Mo2Ru3 (P3m1)

The starting structure is that of Ru (P6_3/mmc), with 2/5 of the Ru replaced by Mo in one ordered arrangement.

How was it computed?
Structure relaxed by r2SCAN in the program VASP. Relaxed separately: the machine-learned potential PET-OMAD-S.

Computing times, on virtual CPUs of a shared Intel Xeon server
Method | k-points | One run
r2SCAN (VASP) | 15×15×2 | 4.3 min on 12 CPUs
PET-OMAD-S | n/a | under 1 s on 1 CPU
One run is the wall time to compute the 10-atom cell from scratch, at fixed geometry with those k-points, plus any analysis of its bands, orbitals and charges, which differs between methods.

A machine-learned potential finds that this structure, once disturbed, distorts and gains at least 5 meV per atom. The density of states is a broadened average over interpolated bands, and can be 20% or more from the value at the Fermi level itself. The k-mesh alone can make changes of about 3% in the density of states, so its trend here is hardly resolved.

Where are the atoms?
{"space_group": "P3m1 (No. 156)", "abc_angstrom": [2.745, 2.745, 22.088], "angles": [90, 90, 120], "sites": [["Mo", "1b", 0.3333, 0.6667, 0.05], ["Mo", "1b", 0.3333, 0.6667, 0.2515], ["Mo", "1b", 0.3333, 0.6667, 0.6432], ["Mo", "1c", 0.6667, 0.3333, 0.7554], ["Ru", "1c", 0.6667, 0.3333, 0.1513], ["Ru", "1c", 0.6667, 0.3333, 0.3516], ["Ru", "1b", 0.3333, 0.6667, 0.4477], ["Ru", "1c", 0.6667, 0.3333, 0.5447], ["Ru", "1b", 0.3333, 0.6667, 0.8529], ["Ru", "1c", 0.6667, 0.3333, 0.9517]]}

What is known of its stability?
At 0 K, PET-OMAD-S finds no imaginary vibration at the zone centre. In r2SCAN it is unstable against its elements.

What does the calculation predict?
Method | Formation energy (eV/atom) | Volume per atom (Å³) | Bulk modulus (GPa) | Density of states at E_F (states/eV per atom)
r2SCAN | 0.098 | 14.42 | n/a | 0.88
PET-OMAD-S | 0.087 | 14.14 | 287 | n/a

It has no band gap in r2SCAN, and the states at the Fermi level are mainly Ru d and Mo d.

What has been measured?
A sample of this composition has been made, with a cell that fits P63/mmc (quoted by Anderson et al., 1960).